Computed properties of AuBi2As (R3m)

The starting structure is a calculated one from the Alexandria database (agm005118954).

Method
Structure relaxed by r2SCAN in our DFT code. Relaxed separately: PBEsol (our DFT code) and the machine-learned potential PET-OMAD-S.

Computing times, on virtual CPUs of a shared AMD EPYC server
Method | k-points | One run
r2SCAN (our DFT code) | 11×11×11 | 96 s on 1 CPU
r2SCAN (VASP) | 11×11×11 | not given
PBEsol (our DFT code) | 11×11×11 | 65 s on 1 CPU
OFR2 (VASP) | 11×11×11 | not given
r2SCAN+SOC (our DFT code) | 11×11×11 | 2 min on 2 CPUs
HSE03 (our DFT code) | 10×10×10 | 58 s on 12 CPUs
HSE06 (our DFT code) | 10×10×10 | 55 s on 12 CPUs
PET-OMAD-S | n/a | under 1 s on 1 CPU
One run is the wall time to compute the 4-atom cell from scratch, at fixed geometry with those k-points, plus any analysis of its bands, orbitals and charges, which differs between methods.

The density of states is a broadened average over interpolated bands, and can be 20% or more from the value at the Fermi level itself.

Structure
The crystal is trigonal (R3m). Its primitive cell in JSON:
{"lattice_angstrom": [[4.0374, 0.0, 0.0], [-2.0187, -3.4964, 0.0], [0.0, 2.331, -7.4534]], "species": ["As", "Au", "Bi", "Bi"], "fractional": [[0.8315, 0.6631, 0.4946], [0.0003, 0.0006, 0.0009], [0.2487, 0.4973, 0.746], [0.4159, 0.8318, 0.2477]]}

Properties
Formation energy (eV/atom): r2SCAN gives 0.095, PBEsol gives 0.059, PET-OMAD-S gives 0.076
Bulk modulus (GPa): PBEsol gives 72, PET-OMAD-S gives 66
Density of states within 0.4 eV of E_F (states/eV per atom): r2SCAN gives 0.41, PBEsol gives 0.42
Shear modulus (GPa): PBEsol gives 19, PET-OMAD-S gives 16

Stability
At 0 K, PBEsol finds no imaginary vibration at the zone centre. In r2SCAN it is unstable against its elements.